Relaxed structures: MgCu5

The outermost plane of Cu on both faces of a (110) film of MgCu5 was replaced by Pd, Ag or Au. The film has 18 atoms in its cell. They relaxed, at the in-plane lattice that an earlier step gave it.

A (110) film of MgCu5, about 10 Å thick ({311} on the underlying cubic axes), relaxed in PBEsol:
18
Lattice="5.1636 0 0 -1.313 4.2921 0 0 0 21.8726" pbc="T T F"
Cu 2.592 3.708 6.665
Cu 0.091 4.019 6.654
Mg -0.053 1.632 7.356
Cu 2.587 1.517 7.724
Cu 1.326 3.51 8.73
Cu 3.857 3.52 8.735
Cu 3.873 1.131 9.846
Cu 1.315 1.193 9.815
Mg 0 3.148 10.936
Cu 2.582 3.148 10.936
Cu 2.604 0.872 12.027
Cu -0.002 0.811 12.057
Cu 1.307 2.776 13.138
Cu 3.838 2.786 13.143
Cu 3.889 0.486 14.149
Mg 1.366 0.371 14.517
Cu -0.091 2.277 15.218
Cu 2.571 2.587 15.207

A (110) film of MgCu5, about 10 Å thick ({311} on the underlying cubic axes), relaxed in r2SCAN:
18
Lattice="5.1636 0 0 -1.313 4.2921 0 0 0 21.8726" pbc="T T F"
Cu 2.6 3.682 6.635
Cu 0.097 4.004 6.617
Mg -0.058 1.617 7.334
Cu 2.583 1.499 7.703
Cu 1.325 3.498 8.711
Cu 3.859 3.51 8.718
Cu 3.873 1.126 9.837
Cu 1.314 1.19 9.807
Mg 0 3.148 10.936
Cu 2.582 3.148 10.936
Cu 2.604 0.877 12.036
Cu -0.001 0.814 12.065
Cu 1.304 2.785 13.155
Cu 3.838 2.798 13.162
Cu 3.893 0.504 14.17
Mg 1.371 0.386 14.539
Cu 2.563 2.613 15.237
Cu -0.097 2.291 15.256

A (110) film of MgCu5, about 10 Å thick ({311} on the underlying cubic axes), with Pd for the outermost Cu, relaxed in PBEsol:
18
Lattice="5.1636 0 0 -1.313 4.2921 0 0 0 21.5642" pbc="T T F"
Pd 0.052 4.05 6.329
Pd 2.612 3.723 6.374
Mg -0.064 1.67 7.15
Cu 2.598 1.531 7.613
Cu 1.317 3.533 8.571
Cu 3.852 3.549 8.587
Cu 3.879 1.141 9.705
Cu 1.308 1.203 9.668
Mg 0 3.148 10.782
Cu 2.582 3.148 10.782
Cu 0.005 0.8 11.896
Cu 2.598 0.863 11.86
Cu 1.311 2.747 12.977
Cu 3.847 2.763 12.993
Cu 3.878 0.472 13.951
Mg 1.377 0.334 14.414
Pd -0.052 2.246 15.235
Pd 2.552 2.573 15.19

A (110) film of MgCu5, about 10 Å thick ({311} on the underlying cubic axes), with Pd for the outermost Cu, relaxed in r2SCAN:
18
Lattice="5.1636 0 0 -1.313 4.2921 0 0 0 21.5642" pbc="T T F"
Pd 2.62 3.699 6.335
Pd 0.059 4.041 6.272
Mg -0.064 1.656 7.122
Cu 2.596 1.514 7.597
Cu 1.314 3.52 8.55
Cu 3.855 3.537 8.568
Cu 3.88 1.134 9.697
Cu 1.307 1.2 9.66
Mg 0 3.148 10.782
Cu 2.582 3.148 10.782
Cu 0.006 0.804 11.905
Cu 2.596 0.869 11.868
Cu 1.309 2.759 12.996
Cu 3.85 2.776 13.014
Cu 3.881 0.489 13.967
Mg 1.377 0.347 14.442
Pd 2.544 2.597 15.229
Pd -0.059 2.254 15.292

A (110) film of MgCu5, about 10 Å thick ({311} on the underlying cubic axes), with Ag for the outermost Cu, relaxed in PBEsol:
18
Lattice="5.1636 0 0 -1.313 4.2921 0 0 0 21.5642" pbc="T T F"
Ag 0.207 4.13 6.016
Ag 2.769 3.519 6.186
Mg -0.057 1.659 7.161
Cu 2.586 1.482 7.657
Cu 1.327 3.501 8.54
Cu 3.859 3.529 8.589
Cu 3.881 1.121 9.697
Cu 1.297 1.186 9.668
Mg 0 3.148 10.782
Cu 2.582 3.148 10.782
Cu 0.016 0.818 11.896
Cu 2.595 0.883 11.868
Cu 1.305 2.767 12.976
Cu 3.836 2.794 13.025
Cu 3.89 0.522 13.907
Mg 1.37 0.344 14.404
Ag 2.394 2.777 15.378
Ag -0.207 2.166 15.548

A (110) film of MgCu5, about 10 Å thick ({311} on the underlying cubic axes), with Ag for the outermost Cu, relaxed in r2SCAN:
18
Lattice="5.1636 0 0 -1.313 4.2921 0 0 0 21.5642" pbc="T T F"
Ag 0.23 4.162 5.899
Ag 2.792 3.485 6.141
Mg -0.053 1.661 7.123
Cu 2.585 1.454 7.635
Cu 1.326 3.484 8.526
Cu 3.857 3.516 8.576
Cu 3.882 1.114 9.686
Cu 1.296 1.179 9.657
Mg 0 3.148 10.782
Cu 2.582 3.148 10.782
Cu 0.017 0.825 11.907
Cu 2.595 0.889 11.878
Cu 1.307 2.78 12.988
Cu 3.837 2.812 13.039
Cu 3.891 0.549 13.929
Mg 1.366 0.343 14.441
Ag 2.372 2.811 15.424
Ag -0.23 2.134 15.665

A (110) film of MgCu5, about 10 Å thick ({311} on the underlying cubic axes), with Au for the outermost Cu, relaxed in PBEsol:
18
Lattice="5.1636 0 0 -1.313 4.2921 0 0 0 21.5642" pbc="T T F"
Au 0.184 4.083 6.04
Au 2.754 3.599 6.243
Mg -0.05 1.666 7.083
Cu 2.593 1.472 7.626
Cu 1.311 3.488 8.554
Cu 3.853 3.497 8.615
Cu 3.882 1.117 9.688
Cu 1.297 1.181 9.655
Mg 0 3.148 10.782
Cu 2.582 3.148 10.782
Cu 0.016 0.822 11.91
Cu 2.594 0.886 11.876
Cu 1.311 2.798 12.949
Cu 3.852 2.807 13.01
Cu 3.883 0.531 13.938
Mg 1.363 0.337 14.482
Au 2.409 2.697 15.321
Au -0.184 2.212 15.525

A (110) film of MgCu5, about 10 Å thick ({311} on the underlying cubic axes), with Au for the outermost Cu, relaxed in r2SCAN:
18
Lattice="5.1636 0 0 -1.313 4.2921 0 0 0 21.5642" pbc="T T F"
Au 0.215 4.147 5.899
Au 2.786 3.585 6.217
Mg -0.049 1.71 6.98
Cu 2.594 1.448 7.604
Cu 1.309 3.468 8.541
Cu 3.852 3.48 8.61
Cu 1.293 1.172 9.638
Cu 3.883 1.109 9.676
Mg 0 3.148 10.782
Cu 2.582 3.148 10.782
Cu 0.02 0.832 11.927
Cu 2.593 0.895 11.888
Cu 1.312 2.816 12.954
Cu 3.855 2.827 13.023
Cu 3.883 0.556 13.96
Mg 1.362 0.294 14.584
Au 2.378 2.711 15.348
Au -0.215 2.149 15.665
